Computed properties of MgPt2In (Cmcm)

The starting structure is a calculated one from the Alexandria database (agm005604967).

r2SCAN: meta-GGA DFT (our DFT code), gave the structure
HSE06: hybrid DFT (our DFT code), relaxed for itself
PBEsol: plane-wave DFT (our DFT code), relaxed for itself

Computing times, on virtual CPUs of a shared AMD EPYC server
Method | k-points | One run
r2SCAN (our DFT code) | 7×7×8 | 82 s on 1 CPU
PBEsol (our DFT code) | 7×7×8 | 62 s on 1 CPU
mBEEF (VASP) | 7×7×8 | not given
r2SCAN+D3(BJ)+SOC (our DFT code) | 7×7×8 | 82 s on 2 CPUs
HSE06 (our DFT code) | 6×6×7 | 79 s on 6 CPUs
HISS (our DFT code) | 6×6×7 | 68 s on 6 CPUs
One run is the wall time to compute the 8-atom cell from scratch, at fixed geometry with those k-points, plus any analysis of its bands, orbitals and charges, which differs between methods.

The resistivity is only the part that phonons cause in a perfect, ordered crystal, by the Boltzmann equation with harmonic phonons and no thermal expansion. In tests, half of 74 compounds measured 1.1 to 2 times r2SCAN's value, or 1.2 to 2.1 times PBEsol's, in part from their defects. A quarter measured more, carbides often several times as much, and a few about a third less than was computed. Spin-orbit coupling is left out, and can matter with Pt: in tests with Ta, W, Re, Ir and Pt, leaving it out put the resistivity 4 to 36% low. The mean over directions is the inverse of the mean conductivity, and is near a polycrystal's value. HSE06 tends to make a metal's bands too wide and its moments too large, so a GGA is often nearer to measurement.

data_MgPt2In
_symmetry_space_group_name_H-M 'Cmcm'
_symmetry_Int_Tables_number 63
_cell_length_a 5.869
_cell_length_b 9.622
_cell_length_c 4.708
_cell_angle_alpha 90
_cell_angle_beta 90
_cell_angle_gamma 90
loop_
_atom_site_label
_atom_site_fract_x
_atom_site_fract_y
_atom_site_fract_z
Mg1 0 0.1385 0.75
In1 0 0.3518 0.25
Pt1 0.2492 0.103 0.25

Method | Formation energy (eV/atom) | Volume per atom (Å³) | Resistivity from phonons at 300 K (mean over directions), in μΩ cm | Bulk modulus (GPa)
r2SCAN | −0.740 | 16.61 | 5.94 | n/a
HSE06 | −0.823 | 16.62 | n/a | n/a
PBEsol | −0.659 | 16.39 | 5.75 | 153

It has no band gap in r2SCAN. It has none in HSE06 or HISS either.

At 0 K, r2SCAN finds no imaginary vibration in a supercell of 96 atoms, though the machine-learned potential SevenNet-0 finds almost no stiffness against one strain.